Relaxed structures: Sn3Si2Ge5

A uniaxial stress strained Sn3Si2Ge5 along [0001]. Positive strain is tensile. The atoms and the rest of the lattice relaxed, so that the only stress is the imposed one.

Sn3Si2Ge5 (R3m), relaxed in PBE (VASP):
{"group": "R3m", "cell": {"a": 4.219, "c": 51.934}, "sites": [["Ge", "3a", 0, 0, 0.1531], ["Ge", "3a", 0, 0, 0.2007], ["Ge", "3a", 0, 0, 0.3453], ["Ge", "3a", 0, 0, 0.7493], ["Ge", "3a", 0, 0, 0.997], ["Si", "3a", 0, 0, 0.6038], ["Si", "3a", 0, 0, 0.95], ["Sn", "3a", 0, 0, 0.3971], ["Sn", "3a", 0, 0, 0.553], ["Sn", "3a", 0, 0, 0.8007]]}

Sn3Si2Ge5 (R3m), relaxed in r2SCAN (VASP):
{"group": "R3m", "cell": {"a": 4.174, "c": 51.282}, "sites": [["Ge", "3a", 0, 0, 0.1528], ["Ge", "3a", 0, 0, 0.2005], ["Ge", "3a", 0, 0, 0.3456], ["Ge", "3a", 0, 0, 0.7494], ["Ge", "3a", 0, 0, 0.9972], ["Si", "3a", 0, 0, 0.6036], ["Si", "3a", 0, 0, 0.9501], ["Sn", "3a", 0, 0, 0.3973], ["Sn", "3a", 0, 0, 0.5526], ["Sn", "3a", 0, 0, 0.8008]]}

Sn3Si2Ge5 (R3m), -0.8% uniaxial strain along [0001], relaxed in PBE (VASP):
{"group": "R3m", "cell": {"a": 4.225, "c": 51.518}, "sites": [["Ge", "3a", 0, 0, 0.0029], ["Ge", "3a", 0, 0, 0.2508], ["Ge", "3a", 0, 0, 0.6547], ["Ge", "3a", 0, 0, 0.7992], ["Ge", "3a", 0, 0, 0.8471], ["Si", "3a", 0, 0, 0.0501], ["Si", "3a", 0, 0, 0.3962], ["Sn", "3a", 0, 0, 0.1992], ["Sn", "3a", 0, 0, 0.4471], ["Sn", "3a", 0, 0, 0.6028]]}

Sn3Si2Ge5 (R3m), +0.8% uniaxial strain along [0001], relaxed in PBE (VASP):
{"group": "R3m", "cell": {"a": 4.213, "c": 52.349}, "sites": [["Ge", "3a", 0, 0, 0.1532], ["Ge", "3a", 0, 0, 0.2006], ["Ge", "3a", 0, 0, 0.3454], ["Ge", "3a", 0, 0, 0.7494], ["Ge", "3a", 0, 0, 0.9969], ["Si", "3a", 0, 0, 0.6037], ["Si", "3a", 0, 0, 0.9501], ["Sn", "3a", 0, 0, 0.397], ["Sn", "3a", 0, 0, 0.5531], ["Sn", "3a", 0, 0, 0.8007]]}

Sn3Si2Ge5 (R3m), +1.6% uniaxial strain along [0001], relaxed in PBE (VASP):
{"group": "R3m", "cell": {"a": 4.207, "c": 52.765}, "sites": [["Ge", "3a", 0, 0, 0.0032], ["Ge", "3a", 0, 0, 0.2505], ["Ge", "3a", 0, 0, 0.6546], ["Ge", "3a", 0, 0, 0.7994], ["Ge", "3a", 0, 0, 0.8467], ["Si", "3a", 0, 0, 0.0498], ["Si", "3a", 0, 0, 0.3963], ["Sn", "3a", 0, 0, 0.1994], ["Sn", "3a", 0, 0, 0.4468], ["Sn", "3a", 0, 0, 0.6031]]}

Sn3Si2Ge5 (R3m), +1.6% uniaxial strain along [0001], relaxed in r2SCAN (VASP):
{"group": "R3m", "cell": {"a": 4.163, "c": 52.101}, "sites": [["Ge", "3a", 0, 0, 0.0029], ["Ge", "3a", 0, 0, 0.2504], ["Ge", "3a", 0, 0, 0.6543], ["Ge", "3a", 0, 0, 0.7997], ["Ge", "3a", 0, 0, 0.847], ["Si", "3a", 0, 0, 0.0497], ["Si", "3a", 0, 0, 0.3965], ["Sn", "3a", 0, 0, 0.1993], ["Sn", "3a", 0, 0, 0.4473], ["Sn", "3a", 0, 0, 0.6028]]}

Sn3Si2Ge5 (R3m), +1.6% uniaxial strain along [0001], other dimensions held, relaxed in PBE (VASP):
{"group": "R3m", "cell": {"a": 4.219, "c": 52.765}, "sites": [["Ge", "3a", 0, 0, 0.1533], ["Ge", "3a", 0, 0, 0.2006], ["Ge", "3a", 0, 0, 0.3454], ["Ge", "3a", 0, 0, 0.7495], ["Ge", "3a", 0, 0, 0.9968], ["Si", "3a", 0, 0, 0.6036], ["Si", "3a", 0, 0, 0.9501], ["Sn", "3a", 0, 0, 0.3969], ["Sn", "3a", 0, 0, 0.5532], ["Sn", "3a", 0, 0, 0.8006]]}
